MnGa2Ge (P42/mnm)

The starting structure is that of OsGa3 (P42/mnm), with Os replaced by Mn, and the Ga on one of its sites replaced by Ge.

Method
VASP relaxed the atoms and the lattice in PBE, with PBE PAW potentials (Mn_pv, Ga_d, Ge_d), a 520 eV cutoff, Gaussian smearing of 0.1 eV and 4×4×4 k-points along the computed cell's own vectors. The spins are collinear and spin–orbit coupling is left out, so no moment has an orbital part. An atom's moment is the part within a sphere round it, so the atoms' moments needn't add up to the cell's.

Computing times, on virtual CPUs of a shared Intel Xeon server
Method | k-points | Work | Runs | Total CPU time
PBE (VASP) | 4×4×4 | 1 cell of 16 atoms, relaxed | 5 | 1.7 h
A total includes any relaxation, mostly from another method's geometry, and further runs for band edges, spin states, other properties or references, whose cells and meshes can differ.

The PBE formation energy is against the pure elements, each relaxed by the same method, and has no fitted corrections. In a test on known compounds, such values lay typically 0.05 eV per atom from measured enthalpies, and over 0.18 in one case of ten. It doesn't show whether the crystal is stable against other compounds.

Results
Property | Method and value
Net spin moment of the 16-atom cell | PBE gives 0.00 μB
Formation energy | PBE gives −0.134 eV/atom
Volume | PBE gives 16.56 Å³ per atom

In PBE the state given has no atom with a moment of 0.1 μB or more, and a gap at the computed k-points. Its spins started with sizes of 4 μB on Mn. The crystal was first relaxed from a start with parallel spins, and two other patterns of signs were then tried at that geometry. Both ended with much the same moments as the first. An order that wasn't tried may lie lower. The relaxation kept the symmetry of the atoms and their starting spins. Any distortions of under 0.02 Å were then averaged out.

Structure
The crystal is tetragonal, P42/mnm (No. 136), with a = 6.166 Å, c = 6.971 Å. These and the sites are of the conventional cell, and the computed one has 16 atoms.

Element | Site | Position | Spin moment in PBE (μB)
Mn | 4g | 0.1610, 0.8390, 0 | 0.00
Ga | 8j | 0.1560, 0.1560, 0.2370 | 0.00
Ge | 4c | 0, 1/2, 0 | 0.00